Relaxed structures: LaRhGa

Films of LaRhGa with (11-20) faces were cut to different thicknesses. Each has the bulk's composition, and bare surfaces. The in-plane lattice was held at the bulk's, and all atoms relaxed.

LaRhGa (P63/mmc), relaxed in PBEsol:
{"group": "P6_3/mmc", "cell": {"a": 4.353, "c": 7.81}, "sites": [["Ga", "2d", "1/3", "2/3", 0.75], ["La", "2a", 0, 0, 0], ["Rh", "2c", "1/3", "2/3", 0.25]]}

The (11-20) surface of LaRhGa (P63/mmc), 4.4 Å film, relaxed in r2SCAN:
12
Lattice="8.1047 0 0 0 7.555 0 0 0 15.1764" pbc="T T F"
Ga 2.026 0.288 6.035
Ga 6.079 7.267 6.035
La 0 3.777 6.671
La 4.052 3.777 6.671
Rh 6.079 1.721 7.442
Rh 2.026 5.834 7.442
Rh 2.026 2.056 7.734
Rh 6.079 5.499 7.734
La 0 0 8.505
La 4.052 0 8.505
Ga 6.079 3.489 9.141
Ga 2.026 4.066 9.141

The (11-20) surface of LaRhGa (P63/mmc), 4.4 Å film, relaxed in PBEsol:
12
Lattice="7.8095 0 0 0 7.5394 0 0 0 15.1764" pbc="T T F"
Ga 1.952 0.363 6.023
Ga 5.857 7.176 6.023
La 0 3.77 6.679
La 3.905 3.77 6.679
Rh 5.857 1.703 7.372
Rh 1.952 5.837 7.372
Rh 1.952 2.067 7.805
Rh 5.857 5.472 7.805
La 0 0 8.498
La 3.905 0 8.498
Ga 5.857 3.406 9.153
Ga 1.952 4.133 9.153

The (11-20) surface of LaRhGa (P63/mmc), 6.5 Å film, relaxed in r2SCAN (doubtful: the cell's symmetry or starting geometry may have kept it from a lower structure):
18
Lattice="8.1047 0 0 0 7.555 0 0 0 17.3528" pbc="T T F"
Ga 2.026 1.139 6.456
Ga 6.079 6.416 6.456
Rh 6.079 1.362 6.637
La 0 3.777 6.564
La 4.052 3.777 6.564
Rh 2.026 6.193 6.637
La 0 0 8.676
La 4.052 0 8.676
Rh 2.026 2.477 8.676
Ga 6.079 2.581 8.676
Ga 2.026 4.974 8.676
Rh 6.079 5.078 8.676
Rh 6.079 1.362 10.716
Rh 2.026 6.193 10.716
La 0 3.777 10.789
La 4.052 3.777 10.789
Ga 2.026 1.139 10.897
Ga 6.079 6.416 10.897

The (11-20) surface of LaRhGa (P63/mmc), 6.5 Å film, relaxed in PBEsol (doubtful: the cell's symmetry or starting geometry may have kept it from a lower structure):
18
Lattice="7.8095 0 0 0 7.5394 0 0 0 17.3528" pbc="T T F"
Ga 1.952 1.115 6.424
Ga 5.857 6.425 6.424
Rh 5.857 1.386 6.631
La 0 3.77 6.562
La 3.905 3.77 6.562
Rh 1.952 6.154 6.631
La 0 0 8.676
La 3.905 0 8.676
Rh 1.952 2.452 8.676
Ga 5.857 2.59 8.676
Ga 1.952 4.949 8.676
Rh 5.857 5.088 8.676
Rh 5.857 1.386 10.722
Rh 1.952 6.154 10.722
La 0 3.77 10.79
La 3.905 3.77 10.79
Ga 1.952 1.115 10.929
Ga 5.857 6.425 10.929

The (11-20) surface of LaRhGa (P63/mmc), 8.7 Å film, relaxed in r2SCAN:
24
Lattice="8.1047 0 0 0 7.555 0 0 0 19.5293" pbc="T T F"
Ga 2.026 0.934 6.191
Ga 6.079 6.62 6.191
La 0 3.777 6.712
La 4.052 3.777 6.712
Rh 6.079 1.492 6.787
Rh 2.026 6.063 6.787
Rh 2.026 2.401 8.273
Rh 6.079 5.154 8.273
La 0 0 8.424
La 4.052 0 8.424
Ga 6.079 2.585 8.944
Ga 2.026 4.97 8.944
Ga 2.026 1.192 10.585
Ga 6.079 6.363 10.585
La 0 3.777 11.105
La 4.052 3.777 11.105
Rh 6.079 1.376 11.256
Rh 2.026 6.179 11.256
Rh 2.026 2.286 12.742
Rh 6.079 5.269 12.742
La 0 0 12.818
La 4.052 0 12.818
Ga 6.079 2.843 13.338
Ga 2.026 4.712 13.338

The (11-20) surface of LaRhGa (P63/mmc), 8.7 Å film, relaxed in PBEsol:
24
Lattice="7.8095 0 0 0 7.5394 0 0 0 19.5293" pbc="T T F"
Ga 1.952 0.959 6.189
Ga 5.857 6.58 6.189
La 0 3.77 6.681
La 3.905 3.77 6.681
Rh 5.857 1.483 6.761
Rh 1.952 6.056 6.761
Rh 1.952 2.385 8.323
Rh 5.857 5.154 8.323
La 0 0 8.443
La 3.905 0 8.443
Ga 5.857 2.595 8.914
Ga 1.952 4.945 8.914
Ga 1.952 1.175 10.615
Ga 5.857 6.365 10.615
La 0 3.77 11.086
La 3.905 3.77 11.086
Rh 5.857 1.385 11.206
Rh 1.952 6.155 11.206
La 0 0 12.848
La 3.905 0 12.848
Rh 1.952 2.286 12.769
Rh 5.857 5.253 12.769
Ga 5.857 2.811 13.34
Ga 1.952 4.729 13.34
